Computed properties of BaSrRu2O6 (Fm-3m)

BaSrRu2O6 was built from BaSrTi2O6 (I-42m; itself made from SrTiO3 by substitution) by replacing Ti by Ru.

How was it computed?
PBEsol: plane-wave DFT (GPAW), gave the structure
MACE-MPA-0: machine-learned potential, relaxed for itself
PBE: plane-wave DFT (VASP), at the PBEsol geometry

Computing times, on virtual CPUs of a shared server
Method | k-points | One run
PBEsol (GPAW) | 8×8×8 | 2.1 min on 6 CPUs
PBE (VASP) | 8×8×8 | not given
MACE-MPA-0 | n/a | under 1 s on 1 CPU
One run is the wall time to compute the 10-atom cell from scratch, at fixed geometry with those k-points, plus any analysis of its bands, orbitals and charges, which differs between methods.

A machine-learned potential finds that this structure, once disturbed, distorts and gains at least 12 meV per atom. PBEsol often misses the gap of magnetic compounds like this one. The density of states is a broadened average over interpolated bands, and can be 20% or more from the value at the Fermi level itself. Bulk BaSrRu2O6 was computed with parallel spins. At its relaxed geometry under PBEsol, one antiparallel start ends about 30 meV per magnetic atom higher, and no other order was tried.

Where are the atoms?
The crystal is cubic (Fm-3m). Its primitive cell in extended XYZ format, in Å:
10
Lattice="-2.7888 2.7888 3.9439 2.7888 -2.7888 3.9439 2.7888 2.7888 -3.9439" pbc="T T T"
O 1.394 1.394 1.972
O 1.394 -1.394 1.972
O -1.394 1.394 1.972
O 1.394 1.394 -1.972
O 0 2.789 0
O 2.789 0 0
Ru 0 2.789 1.972
Ru 2.789 0 1.972
Sr 0 0 3.944
Ba 0 0 0

What is known of its stability?
At 0 K, MACE-MPA-0 finds it unstable, with imaginary vibration at the zone centre (down to 129i cm⁻¹).

What does the calculation predict?
Formation energy (eV/atom): PBEsol gives −1.832, MACE-MPA-0 gives −1.870
Spin moment per atom (μB): PBEsol gives 0.29, PBE gives 0.32
Volume per atom (Å³): PBEsol gives 12.27, MACE-MPA-0 gives 13.02
Bulk modulus (GPa): MACE-MPA-0 gives 165
Density of states at E_F (states/eV per atom): PBEsol gives 0.61, PBE gives 0.54

It has no band gap in PBEsol, and the states at the Fermi level are mainly Ru d and O p.